Relaxed structures: SnGe3O6

Hydrostatic pressure was applied to SnGe3O6. The atoms and the lattice relaxed at each pressure.

SnGe3O6 (R3), relaxed in optB88-vdW (VASP):
{"group": "R3", "cell": {"a": 5.147, "c": 19.222}, "sites": [["Ge", "3a", 0, 0, 0.1075], ["Ge", "3a", 0, 0, 0.3334], ["Ge", "3a", 0, 0, 0.8928], ["O", "9b", 0.0014, 0.3126, 0.3902], ["O", "9b", 0.0014, 0.6879, 0.2763], ["Sn", "3a", 0, 0, 0.6667]]}

SnGe3O6 (R3), relaxed in SCAN+rVV10 (VASP):
{"group": "R3", "cell": {"a": 5.043, "c": 19.159}, "sites": [["Ge", "3a", 0, 0, 0.1071], ["Ge", "3a", 0, 0, 0.3334], ["Ge", "3a", 0, 0, 0.8933], ["O", "9b", 0.0214, 0.6696, 0.9439], ["O", "9b", 0.0226, 0.3526, 0.056], ["Sn", "3a", 0, 0, 0.6667]]}

SnGe3O6 (R3), at 0.5 GPa, relaxed in r2SCAN+rVV10 (our DFT code):
{"group": "R3", "cell": {"a": 5.027, "c": 19.164}, "sites": [["Ge", "3a", 0, 0, 0.1064], ["Ge", "3a", 0, 0, 0.6669], ["Ge", "3a", 0, 0, 0.8933], ["O", "9b", 0.0028, 0.6877, 0.7227], ["O", "9b", 0.004, 0.3139, 0.6108], ["Sn", "3a", 0, 0, 0.3329]]}

SnGe3O6 (R3), at 0.5 GPa, relaxed in rVV10 (our DFT code):
{"group": "R3", "cell": {"a": 5.167, "c": 18.802}, "sites": [["Ge", "3a", 0, 0, 0.1093], ["Ge", "3a", 0, 0, 0.6665], ["Ge", "3a", 0, 0, 0.8903], ["O", "9b", 0.0221, 0.6679, 0.3918], ["O", "9b", 0.0233, 0.3551, 0.275], ["Sn", "3a", 0, 0, 0.3334]]}

SnGe3O6 (R3), at 0.5 GPa, relaxed in optB88-vdW (VASP):
{"group": "R3", "cell": {"a": 5.143, "c": 18.919}, "sites": [["Ge", "3a", 0, 0, 0.1089], ["Ge", "3a", 0, 0, 0.6666], ["Ge", "3a", 0, 0, 0.8907], ["O", "9b", 0.0213, 0.6681, 0.3912], ["O", "9b", 0.0223, 0.3542, 0.2756], ["Sn", "3a", 0, 0, 0.3333]]}

SnGe3O6 (R3), at 0.5 GPa, relaxed in SCAN+rVV10 (VASP):
{"group": "R3", "cell": {"a": 5.038, "c": 18.987}, "sites": [["Ge", "3a", 0, 0, 0.1079], ["Ge", "3a", 0, 0, 0.3332], ["Ge", "3a", 0, 0, 0.8923], ["O", "9b", 0.0212, 0.6696, 0.9434], ["O", "9b", 0.0229, 0.3529, 0.0565], ["Sn", "3a", 0, 0, 0.6669]]}

SnGe3O6 (R3), at 1 GPa, relaxed in r2SCAN+rVV10 (our DFT code):
{"group": "R3", "cell": {"a": 5.023, "c": 18.938}, "sites": [["Ge", "3a", 0, 0, 0.108], ["Ge", "3a", 0, 0, 0.333], ["Ge", "3a", 0, 0, 0.8923], ["O", "9b", 0.0209, 0.6694, 0.9433], ["O", "9b", 0.0236, 0.3528, 0.0565], ["Sn", "3a", 0, 0, 0.6672]]}

SnGe3O6 (R3), at 1 GPa, relaxed in rVV10 (our DFT code):
{"group": "R3", "cell": {"a": 5.163, "c": 18.581}, "sites": [["Ge", "3a", 0, 0, 0.111], ["Ge", "3a", 0, 0, 0.3336], ["Ge", "3a", 0, 0, 0.8895], ["O", "9b", 0.0013, 0.6888, 0.2742], ["O", "9b", 0.0016, 0.3115, 0.3923], ["Sn", "3a", 0, 0, 0.6666]]}

SnGe3O6 (R3), at 1 GPa, relaxed in optB88-vdW (VASP):
{"group": "R3", "cell": {"a": 5.139, "c": 18.68}, "sites": [["Ge", "3a", 0, 0, 0.1107], ["Ge", "3a", 0, 0, 0.3335], ["Ge", "3a", 0, 0, 0.8897], ["O", "9b", 0.0015, 0.3123, 0.3918], ["O", "9b", 0.0015, 0.6879, 0.2747], ["Sn", "3a", 0, 0, 0.6667]]}

SnGe3O6 (R3), at 1 GPa, relaxed in SCAN+rVV10 (VASP):
{"group": "R3", "cell": {"a": 5.034, "c": 18.809}, "sites": [["Ge", "3a", 0, 0, 0.1087], ["Ge", "3a", 0, 0, 0.3328], ["Ge", "3a", 0, 0, 0.8916], ["O", "9b", 0.0205, 0.669, 0.9429], ["O", "9b", 0.0237, 0.3531, 0.0569], ["Sn", "3a", 0, 0, 0.6673]]}

SnGe3O6 (R3), at 1.5 GPa, relaxed in r2SCAN+rVV10 (our DFT code):
{"group": "R3", "cell": {"a": 5.018, "c": 18.752}, "sites": [["Ge", "3a", 0, 0, 0.1087], ["Ge", "3a", 0, 0, 0.667], ["Ge", "3a", 0, 0, 0.8909], ["O", "9b", 0.0027, 0.6874, 0.7239], ["O", "9b", 0.0043, 0.3138, 0.6096], ["Sn", "3a", 0, 0, 0.3327]]}

SnGe3O6 (R3), at 1.5 GPa, relaxed in rVV10 (our DFT code):
{"group": "R3", "cell": {"a": 5.159, "c": 18.392}, "sites": [["Ge", "3a", 0, 0, 0.1121], ["Ge", "3a", 0, 0, 0.3336], ["Ge", "3a", 0, 0, 0.8884], ["O", "9b", 0.0013, 0.6888, 0.2736], ["O", "9b", 0.0017, 0.3115, 0.3929], ["Sn", "3a", 0, 0, 0.6666]]}

SnGe3O6 (R3), at 1.5 GPa, relaxed in optB88-vdW (VASP):
{"group": "R3", "cell": {"a": 5.135, "c": 18.479}, "sites": [["Ge", "3a", 0, 0, 0.1115], ["Ge", "3a", 0, 0, 0.6665], ["Ge", "3a", 0, 0, 0.8881], ["O", "9b", 0.0213, 0.6682, 0.3926], ["O", "9b", 0.0226, 0.3544, 0.2743], ["Sn", "3a", 0, 0, 0.3333]]}

SnGe3O6 (R3), at 1.5 GPa, relaxed in SCAN+rVV10 (VASP):
{"group": "R3", "cell": {"a": 5.03, "c": 18.641}, "sites": [["Ge", "3a", 0, 0, 0.1097], ["Ge", "3a", 0, 0, 0.3327], ["Ge", "3a", 0, 0, 0.8908], ["O", "9b", 0.0203, 0.6688, 0.9424], ["O", "9b", 0.024, 0.3531, 0.0574], ["Sn", "3a", 0, 0, 0.6674]]}
